Tetragonal CdNbIr2 from first principles

This crystal was modelled from MgNbPt2 (P4/mmm) by replacing Mg by Cd, then replacing Pt by Ir.

Structure relaxed by r2SCAN in our DFT code. Also run on that structure: RPA@r2SCAN (VASP). Relaxed separately: the hybrid HSE06 (our DFT code) and PBEsol (our DFT code).

Computing times, on virtual CPUs of a shared AMD EPYC server
Method | k-points | One run
r2SCAN (our DFT code) | 13×13×5 | 26 s on 1 CPU
PBEsol (our DFT code) | 13×13×5 | 25 s on 1 CPU
r2SCAN+rVV10 (our DFT code) | 13×13×5 | 43 s on 1 CPU
HSE06 (our DFT code) | 11×11×4 | 28 s on 4 CPUs
RPA@r2SCAN (VASP) | n/a | not given
One run is the wall time to compute the 4-atom cell from scratch, at fixed geometry with those k-points, plus any analysis of its bands, orbitals and charges, which differs between methods. The RPA's time for a cell covers about twenty starts of its program, on the primitive cell and several k-meshes, which count as one run.

The RPA's numerical error is about 5 meV per atom in a crystal with a clear gap and 15 in one without, or at times three times that, so it doesn't resolve smaller differences. The Fermi velocity is from interpolated bands, which at times puts it 10 to 20% too low. HSE06 tends to make a metal's bands too wide and its moments too large, so a GGA is often nearer to measurement. The density of states is a broadened average over interpolated bands, and can be 20% or more from the value at the Fermi level itself.

The crystal is tetragonal (P4/mmm). Its primitive cell in extended XYZ format, in Å:
4
Lattice="2.9718 0 0 0 2.9718 0 0 0 7.4456" pbc="T T T"
Cd 0 0 0
Nb 0 0 3.723
Ir 1.486 1.486 2.005
Ir 1.486 1.486 5.441

Property | Method and value
Formation energy (eV/atom) | r2SCAN gives −0.308, HSE06 gives −0.369, PBEsol gives −0.244, RPA@r2SCAN gives −0.318
Volume per atom (Å³) | r2SCAN gives 16.44, HSE06 gives 16.34, PBEsol gives 16.06
Bulk modulus (GPa) | HSE06 gives 183, PBEsol gives 202
Density of states at E_F (states/eV per atom) | r2SCAN gives 0.62, HSE06 gives 0.47, PBEsol gives 0.70
Shear modulus (GPa) | HSE06 gives 72, PBEsol gives 75
Debye temperature from elasticity (K) | HSE06 gives 288, PBEsol gives 293
Highest phonon at Γ (cm⁻¹) | r2SCAN gives 225, HSE06 gives 227, PBEsol gives 226
Mean Fermi velocity (10⁵ m/s) | r2SCAN gives 5.8, HSE06 gives 7.2, PBEsol gives 5.4

It has no band gap in r2SCAN, and the states at the Fermi level are mainly Nb d and Ir d. It has none in HSE06 either. The machine-learned potential SevenNet-0 disagrees on the shear modulus, giving 33 GPa.

At 0 K, r2SCAN finds no imaginary vibration at the zone centre.